Relaxed structures: W3MoSi8

One point defect at a time was put into W3MoSi8: W vacancy (site 1 of 2); W vacancy (site 2 of 2). The perfect cell has 24 atoms. Its lattice was held, and the atoms relaxed.

A neutral W vacancy (site 1 of 2) in W3MoSi8 (P2/m), 24-atom cell, relaxed in PBE (GPAW):
23
Lattice="-4.5523 4.5659 -0.0095 -4.5523 -4.5659 -0.0095 4.5055 0 7.9114" pbc="T T T"
Si -5.692 0 0.633
Si -1.167 0 0.574
Si -4.563 -2.267 1.3
Si -4.563 2.267 1.3
W -3.425 0 1.962
W 1.126 0 1.982
Si -2.288 -2.265 2.626
Si -2.288 2.265 2.626
Si -1.164 0 3.3
Si -5.683 0 3.361
W -4.565 -2.284 3.945
W -4.565 2.284 3.945
Si -3.49 0 4.63
Si 1.097 0 4.627
Si -2.264 -2.354 5.293
Si -2.264 2.354 5.293
W -1.176 0 5.924
Si -0.082 -2.352 6.561
Si -0.082 2.352 6.561
Si -3.442 0 7.235
Si 1.145 0 7.216
Mo 2.22 -2.287 7.905
Mo 2.22 2.287 7.905

A neutral W vacancy (site 2 of 2) in W3MoSi8 (P2/m), 24-atom cell, relaxed in PBE (GPAW):
{"group": "C2/m", "cell": {"a": 9.105, "b": 9.132, "c": 9.104, "beta": 119.78}, "sites": [["Mo", "2a", 0, 0, 0], ["Mo", "2b", 0, 0.5, 0], ["Si", "4i", 0.1642, 0, 0.823], ["Si", "4i", 0.1656, 0.5, 0.8324], ["Si", "4i", 0.1685, 0, 0.3338], ["Si", "4i", 0.1734, 0.5, 0.3368], ["Si", "8j", 0.08, 0.2422, 0.4198], ["Si", "8j", 0.0836, 0.2524, 0.9169], ["W", "2d", 0, 0.5, 0.5], ["W", "8j", 0.2489, 0.2498, 0.2503]]}
